Relaxed structures: In2Al2P3As

In In2Al2P3As, every Al atom was replaced by B or Ga. Each began in the structure of In2Al2P3As, and the atoms and the lattice relaxed within its symmetry.

In2B2P3As (Pm), relaxed in PBEsol (VASP):
{"group": "Pm", "cell": {"a": 6.373, "b": 3.579, "c": 6.742, "beta": 108.07}, "sites": [["As", "1b", 0.1121, 0.5, 0.8176], ["B", "1a", 0.5067, 0, 0.5076], ["B", "1b", 0.9938, 0.5, 0.4985], ["In", "1a", 0.9965, 0, 0.0236], ["In", "1b", 0.5158, 0.5, 0.0166], ["P", "1a", 0.1304, 0, 0.4138], ["P", "1a", 0.6081, 0, 0.8093], ["P", "1b", 0.6365, 0.5, 0.413]]}

In2Ga2P3As (Pm), relaxed in PBEsol (VASP):
{"group": "Pm", "cell": {"a": 6.988, "b": 4.033, "c": 7.03, "beta": 109.34}, "sites": [["As", "1b", 0.1199, 0.5, 0.8583], ["Ga", "1a", 0.5008, 0, 0.5002], ["Ga", "1b", 0.9971, 0.5, 0.4934], ["In", "1a", 0.9964, 0, 0.0078], ["In", "1b", 0.5076, 0.5, 0.0043], ["P", "1a", 0.13, 0, 0.3901], ["P", "1a", 0.6186, 0, 0.8571], ["P", "1b", 0.6296, 0.5, 0.3888]]}

In2Ga2P3As (Pm), held on the lattice of In2Al2P3As, relaxed in PBEsol (VASP):
{"group": "Pm", "cell": {"a": 6.998, "b": 4.044, "c": 7.019, "beta": 109.36}, "sites": [["As", "1b", 0.12, 0.5, 0.8587], ["Ga", "1a", 0.5007, 0, 0.5], ["Ga", "1b", 0.997, 0.5, 0.4932], ["In", "1a", 0.9963, 0, 0.0075], ["In", "1b", 0.5075, 0.5, 0.004], ["P", "1a", 0.13, 0, 0.3903], ["P", "1a", 0.6187, 0, 0.8574], ["P", "1b", 0.6296, 0.5, 0.389]]}
